Monoclinic Sn4PbSe5S from first principles

This crystal was modelled from Sn5Se5S (C2/m) by replacing 20% of the Sn by Pb in an ordered pattern.

How was it computed?
The geometry is from r2SCAN (VASP, 450 eV cutoff) under symmetry constraints. Single-point runs followed with the hybrid HSE06 (VASP). Values from PBEsol (GPAW) follow a separate relaxation.

Computing times, on virtual CPUs of a shared Intel Xeon server
Method | k-points | One run
r2SCAN (VASP) | 6×6×4 | not given
r2SCAN (GPAW) | 6×6×4 | 6.4 min on 8 CPUs
PBEsol (GPAW) | 6×6×4 | 3 min on 6 CPUs
HSE06 (VASP) | 6×6×4 | not given
One run is the wall time to compute the 11-atom cell from scratch, at fixed geometry with those k-points, plus any analysis of its bands, orbitals and charges, which differs between methods. HSE06 (VASP) takes its exact exchange from every second k-point along each axis.

The formation energy's elemental references include the S8 molecule. HSE06 tends to make a metal's bands too wide and its moments too large, so a GGA is often nearer to measurement. The density of states is a broadened average over interpolated bands, and can be 20% or more from the value at the Fermi level itself.

Where are the atoms?
data_Sn4PbSe5S
_symmetry_space_group_name_H-M 'C2/m'
_symmetry_Int_Tables_number 12
_cell_length_a 13.231
_cell_length_b 5.85
_cell_length_c 8.25
_cell_angle_alpha 90
_cell_angle_beta 108.37
_cell_angle_gamma 90
loop_
_atom_site_label
_atom_site_fract_x
_atom_site_fract_y
_atom_site_fract_z
S1 0 0.5 0
Se1 0 0.5 0.5
Se2 0.178 0 0.3382
Se3 0.8223 0 0.1588
Pb1 0 0 0
Sn1 0.3351 0 0.1741
Sn2 0.6567 0 0.3328

What does the calculation predict?
Method | Formation energy (eV/atom) | Volume per atom (Å³) | Density of states within 0.4 eV of E_F (states/eV per atom)
r2SCAN | −0.420 | 27.54 | 0.38
HSE06 | n/a | n/a | 0.33
PBEsol | −0.405 | 26.58 | 0.40

It has no band gap in r2SCAN, and the states at the Fermi level are mainly Se p and Sn s. It has none in HSE06 either.

What is known of its stability?
At 0 K, the machine-learned potential PET-MAD-S 1.6 finds no imaginary vibration at the zone centre. Its r2SCAN energy of mixing from Sn5Se5S and Pb5Se5S in the C2/m structure is −15 meV/atom.